Relaxed structures: WSTe

Sheets with different numbers of (001) layers were taken from layered WSTe, stacked as in the bulk. Indices refer to the conventional cell of the ordered crystal (Pm). Each sheet stands free in vacuum, and its atoms and in-plane lattice relaxed.

WSTe (Pm), relaxed in r2SCAN+D3(BJ) (our DFT code):
{"group": "Pm", "cell": {"a": 5.752, "b": 3.357, "c": 7.342, "beta": 112.7}, "sites": [["S", "1a", 0.553, 0, 0.7731], ["S", "1a", 0.7744, 0, 0.2228], ["Te", "1b", 0.0333, 0.5, 0.7245], ["Te", "1b", 0.3029, 0.5, 0.2714], ["W", "1a", 0.9849, 0, 0.998], ["W", "1b", 0.514, 0.5, 0.9979]]}

WSTe (Pm), relaxed in rVV10 (our DFT code):
{"group": "Pm", "cell": {"a": 5.837, "b": 3.414, "c": 7.386, "beta": 113.02}, "sites": [["S", "1a", 0.5512, 0, 0.7707], ["S", "1a", 0.776, 0, 0.2252], ["Te", "1b", 0.0307, 0.5, 0.7204], ["Te", "1b", 0.3055, 0.5, 0.2756], ["W", "1a", 0.9848, 0, 0.998], ["W", "1b", 0.5144, 0.5, 0.9979]]}

WSTe (Pm), relaxed in HSE06+D3 (VASP):
{"group": "Pm", "cell": {"a": 5.692, "b": 3.324, "c": 7.37, "beta": 112.27}, "sites": [["S", "1a", 0.5547, 0, 0.7752], ["S", "1a", 0.7732, 0, 0.2208], ["Te", "1b", 0.0344, 0.5, 0.7263], ["Te", "1b", 0.3012, 0.5, 0.2696], ["W", "1a", 0.9861, 0, 0.998], ["W", "1b", 0.5129, 0.5, 0.9979]]}

WSTe (Pm), relaxed in optB88-vdW (CP2K):
{"group": "Pm", "cell": {"a": 5.834, "b": 3.408, "c": 7.442, "beta": 112.73}, "sites": [["S", "1a", 0.554, 0, 0.7748], ["S", "1a", 0.7738, 0, 0.2211], ["Te", "1b", 0.0331, 0.5, 0.7244], ["Te", "1b", 0.3029, 0.5, 0.2715], ["W", "1a", 0.9825, 0, 0.998], ["W", "1b", 0.5163, 0.5, 0.9979]]}

A sheet of WSTe (Pm), 1 layer, relaxed in r2SCAN+D3(BJ) (our DFT code):
6
Lattice="3.3544 0 0 0 5.7689 0 0 0 16.7743" pbc="T T F"
Te 1.677 0.976 6.542
S 0 3.836 6.858
W 1.677 2.976 8.387
W 0 5.68 8.387
S 0 3.836 9.916
Te 1.677 0.976 10.233

A sheet of WSTe (Pm), 1 layer, relaxed in rVV10 (our DFT code):
6
Lattice="3.4036 0 0 0 5.8441 0 0 0 16.7743" pbc="T T F"
Te 1.702 0.989 6.508
S 0 3.885 6.835
W 1.702 3.017 8.387
W 0 5.753 8.387
S 0 3.885 9.94
Te 1.702 0.989 10.267

A sheet of WSTe (Pm), 1 layer, relaxed in HSE06+D3 (VASP):
6
Lattice="3.3223 0 0 0 5.7048 0 0 0 16.7743" pbc="T T F"
Te 1.661 0.964 6.538
S 0 3.794 6.862
W 1.661 2.936 8.387
W 0 5.625 8.387
S 0 3.794 9.913
Te 1.661 0.964 10.236

A sheet of WSTe (Pm), 1 layer, relaxed in optB88-vdW (CP2K):
6
Lattice="3.3991 0 0 0 5.8331 0 0 0 16.7743" pbc="T T F"
Te 1.7 0.985 6.514
S 0 3.88 6.849
W 1.7 3.021 8.387
W 0 5.732 8.387
S 0 3.88 9.925
Te 1.7 0.985 10.26

A sheet of WSTe (Pm), 2 layers, relaxed in r2SCAN+D3(BJ) (our DFT code):
12
Lattice="3.3555 0 0 0 5.7606 0 0 0 23.574" pbc="T T F"
Te 1.678 0.958 6.548
S 0 3.817 6.864
W 1.678 2.955 8.39
W 0 5.661 8.396
S 0 3.813 9.916
Te 1.678 0.962 10.246
Te 1.678 3.843 13.328
S 0 0.933 13.658
W 1.678 0.075 15.184
W 0 2.781 15.178
S 0 0.937 16.71
Te 1.678 3.838 17.026

A sheet of WSTe (Pm), 2 layers, relaxed in rVV10 (our DFT code):
12
Lattice="3.4084 0 0 0 5.8406 0 0 0 23.574" pbc="T T F"
Te 1.704 0.971 6.503
S 0 3.87 6.828
W 1.704 2.998 8.378
W 0 5.739 8.385
S 0 3.865 9.926
Te 1.704 0.976 10.269
Te 1.704 3.896 13.305
S 0 0.945 13.648
W 1.704 0.078 15.197
W 0 2.819 15.189
S 0 0.949 16.746
Te 1.704 3.891 17.071

A sheet of WSTe (Pm), 2 layers, relaxed in HSE06+D3 (VASP):
12
Lattice="3.323 0 0 0 5.6987 0 0 0 23.574" pbc="T T F"
Te 1.661 0.946 6.509
S 0 3.777 6.832
W 1.661 2.917 8.355
W 0 5.608 8.359
S 0 3.774 9.877
Te 1.661 0.95 10.21
Te 1.661 3.799 13.364
S 0 0.925 13.697
W 1.661 0.067 15.219
W 0 2.759 15.215
S 0 0.928 16.742
Te 1.661 3.796 17.066

A sheet of WSTe (Pm), 2 layers, relaxed in optB88-vdW (CP2K):
12
Lattice="3.4032 0 0 0 5.8336 0 0 0 23.574" pbc="T T F"
Te 1.702 0.969 6.48
S 0 3.867 6.813
W 1.702 3.005 8.349
W 0 5.72 8.354
S 0 3.863 9.883
Te 1.702 0.973 10.23
Te 1.702 3.89 13.344
S 0 0.946 13.691
W 1.702 0.088 15.225
W 0 2.804 15.22
S 0 0.95 16.761
Te 1.702 3.886 17.095
